Relaxed structures: Cd2Zn3S5

In Cd2Zn3S5, one Zn atom in 9 (site 2 of 2) was replaced by Al, In or Hg. All runs used one cell of 30 atoms, in which the atoms and the lattice relaxed.

Cd2Zn3S5 (C2), relaxed in r2SCAN:
{"group": "C2", "cell": {"a": 12.39, "b": 5.592, "c": 8.772, "beta": 134.45}, "sites": [["Cd", "4c", 0.2005, 0.701, 0.1055], ["S", "2a", 0, 0.4118, 0], ["S", "4c", 0.0824, 0.9499, 0.7789], ["S", "4c", 0.192, 0.4675, 0.5808], ["Zn", "2b", 0, 0.7021, 0.5], ["Zn", "4c", 0.1055, 0.1997, 0.3083]]}

Al substituting for Zn (site 2 of 2) in Cd2Zn3S5 (C2), 1 in 9, relaxed in r2SCAN:
30
Lattice="-6.2785 0 -6.1588 6.3569 0 -6.2369 -0.0392 -8.4331 6.1978" pbc="T T T"
S 1.51 -0.312 -9.981
S -1.357 -3.094 -8.543
Cd 0.686 -4.513 -8.033
S 2.709 -2.96 -7.496
S -3.635 -0.191 -7.397
Zn -1.906 -1.654 -6.791
S 0.039 -6.161 -6.198
S 0.039 -0.502 -6.198
Zn 1.984 -1.654 -5.604
S 3.713 -0.191 -4.998
S -2.631 -2.96 -4.9
Cd -0.608 -4.513 -4.363
Cd 5.667 -1.709 -4.38
S 1.435 -3.094 -3.852
Zn -3.139 -7.306 -3.079
Zn 3.178 -4.471 -3.118
Al -3.139 -1.66 -3.079
S -1.382 -5.918 -2.396
S -1.431 -0.312 -2.414
Cd 0.69 -1.709 -1.857
Cd 0.685 -7.271 -1.795
S 2.67 -5.781 -1.221
Zn 4.351 -7.304 -0.609
Zn -1.909 -4.515 -0.611
S 0 -3.305 0
Zn -4.351 -7.304 0.609
Zn 1.909 -4.515 0.611
S -2.67 -5.781 1.221
Cd -0.685 -7.271 1.795
S 1.382 -5.918 2.396

Al substituting for Zn (site 2 of 2) in Cd2Zn3S5 (C2), 1 in 9, relaxed in PBEsol:
30
Lattice="-6.2296 0 -6.1346 6.294 0 -6.1989 -0.0322 -8.3671 6.1668" pbc="T T T"
S 1.47 -0.299 -9.935
S -1.349 -3.069 -8.508
Cd 0.671 -4.477 -7.997
S 2.669 -2.949 -7.442
S -3.617 -0.192 -7.366
Zn -1.897 -1.642 -6.762
S 0.032 -6.096 -6.167
S 0.032 -0.491 -6.167
Zn 1.961 -1.642 -5.572
S 3.682 -0.192 -4.968
S -2.605 -2.949 -4.892
Cd 5.614 -1.697 -4.352
Cd -0.607 -4.477 -4.336
S 1.414 -3.069 -3.826
Zn -3.115 -7.253 -3.067
Zn 3.147 -4.441 -3.099
Al -3.115 -1.65 -3.067
S -1.369 -5.872 -2.387
S -1.405 -0.299 -2.399
Cd 0.675 -7.217 -1.787
Cd 0.68 -1.697 -1.847
S 2.639 -5.74 -1.215
Zn 4.314 -7.244 -0.602
Zn -1.892 -4.479 -0.609
S 0 -3.27 0
Zn -4.314 -7.244 0.602
Zn 1.892 -4.479 0.609
S -2.639 -5.74 1.215
Cd -0.675 -7.217 1.787
S 1.369 -5.872 2.387

In substituting for Zn (site 2 of 2) in Cd2Zn3S5 (C2), 1 in 9, relaxed in r2SCAN:
30
Lattice="-6.2844 0 -6.2882 6.3073 0 -6.3114 -0.0115 -8.4583 6.2998" pbc="T T T"
S 1.274 -0.184 -10.242
S -1.371 -3.094 -8.796
Cd 0.628 -4.531 -8.18
S -3.602 -0.157 -7.535
S 2.588 -3.113 -7.34
Zn -1.885 -1.682 -7
S 0.011 -6.114 -6.3
S 0.011 -0.487 -6.3
Zn 1.908 -1.682 -5.6
S -2.565 -3.113 -5.259
S 3.625 -0.157 -5.065
Cd 5.578 -1.693 -4.512
Cd -0.605 -4.531 -4.42
S 1.394 -3.094 -3.804
Zn 3.154 -4.507 -3.156
Zn -3.142 -7.296 -3.144
In -3.142 -1.732 -3.144
S -1.413 -5.885 -2.417
S -1.251 -0.184 -2.357
Cd 0.618 -7.31 -1.859
Cd 0.73 -1.693 -1.8
S 2.625 -5.856 -1.283
Zn 4.351 -7.292 -0.573
Zn -1.927 -4.562 -0.549
S 0 -3.333 0
Zn 1.927 -4.562 0.549
Zn -4.351 -7.292 0.573
S -2.625 -5.856 1.283
Cd -0.618 -7.31 1.859
S 1.413 -5.885 2.417

In substituting for Zn (site 2 of 2) in Cd2Zn3S5 (C2), 1 in 9, relaxed in PBEsol:
30
Lattice="-6.2425 0 -6.2376 6.2633 0 -6.2586 -0.0104 -8.3966 6.2481" pbc="T T T"
S 1.258 -0.182 -10.153
S -1.363 -3.074 -8.717
Cd 0.619 -4.5 -8.115
S -3.584 -0.163 -7.474
S 2.568 -3.088 -7.3
Zn -1.874 -1.667 -6.935
S 0.01 -6.067 -6.248
S 0.01 -0.478 -6.248
Zn 1.895 -1.667 -5.561
S -2.548 -3.088 -5.196
S 3.605 -0.163 -5.022
Cd 5.54 -1.685 -4.467
Cd -0.598 -4.5 -4.381
S 1.384 -3.074 -3.779
Zn -3.121 -7.25 -3.119
Zn 3.132 -4.476 -3.129
In -3.121 -1.703 -3.119
S -1.399 -5.849 -2.402
S -1.237 -0.182 -2.343
Cd 0.616 -7.254 -1.839
Cd 0.724 -1.685 -1.792
S 2.605 -5.811 -1.268
Zn 4.32 -7.239 -0.566
Zn -1.909 -4.527 -0.554
S 0 -3.301 0
Zn -4.32 -7.239 0.566
Zn 1.909 -4.527 0.554
S -2.605 -5.811 1.268
Cd -0.616 -7.254 1.839
S 1.399 -5.849 2.402

Hg substituting for Zn (site 2 of 2) in Cd2Zn3S5 (C2), 1 in 9, relaxed in r2SCAN:
30
Lattice="-6.2729 0 -6.2581 6.2842 0 -6.2694 -0.0056 -8.433 6.2637" pbc="T T T"
S 1.259 -0.191 -10.182
S -1.378 -3.087 -8.731
Cd 0.637 -4.501 -8.134
S -3.605 -0.161 -7.491
S 2.593 -3.09 -7.334
Zn -1.899 -1.682 -6.932
S 0.006 -6.085 -6.264
S 0.006 -0.49 -6.264
Zn 1.91 -1.682 -5.596
S -2.581 -3.09 -5.193
S 3.616 -0.161 -5.036
Cd 5.568 -1.684 -4.472
Cd -0.626 -4.501 -4.393
S 1.389 -3.087 -3.796
Zn -3.136 -7.279 -3.129
Zn 3.142 -4.495 -3.135
Hg -3.136 -1.716 -3.129
S -1.403 -5.879 -2.408
S -1.248 -0.191 -2.346
Cd 0.63 -7.3 -1.856
Cd 0.717 -1.684 -1.798
S 2.619 -5.835 -1.265
Zn 4.348 -7.278 -0.58
Zn -1.927 -4.538 -0.562
S 0 -3.324 0
Zn -4.348 -7.278 0.58
Zn 1.927 -4.538 0.562
S -2.619 -5.835 1.265
Cd -0.63 -7.3 1.856
S 1.403 -5.879 2.408

Hg substituting for Zn (site 2 of 2) in Cd2Zn3S5 (C2), 1 in 9, relaxed in PBEsol:
30
Lattice="-6.2268 0 -6.2128 6.2367 0 -6.2228 -0.005 -8.3683 6.2178" pbc="T T T"
S 1.248 -0.191 -10.101
S -1.365 -3.065 -8.668
Cd 0.631 -4.468 -8.074
S -3.583 -0.165 -7.437
S 2.568 -3.067 -7.288
Zn -1.884 -1.67 -6.879
S 0.005 -6.036 -6.218
S 0.005 -0.479 -6.218
Zn 1.894 -1.67 -5.557
S -2.559 -3.067 -5.148
S 3.593 -0.165 -4.999
Cd -0.621 -4.468 -4.361
Cd 5.528 -1.671 -4.435
S 1.375 -3.065 -3.768
Zn -3.113 -7.227 -3.106
Zn 3.118 -4.463 -3.111
Hg -3.113 -1.697 -3.106
S -1.39 -5.834 -2.393
S -1.238 -0.191 -2.335
Cd 0.623 -7.242 -1.842
Cd 0.708 -1.671 -1.788
S 2.596 -5.792 -1.255
Zn 4.315 -7.224 -0.577
Zn -1.912 -4.501 -0.561
S 0 -3.291 0
Zn -4.315 -7.224 0.577
Zn 1.912 -4.501 0.561
S -2.596 -5.792 1.255
Cd -0.623 -7.242 1.842
S 1.39 -5.834 2.393
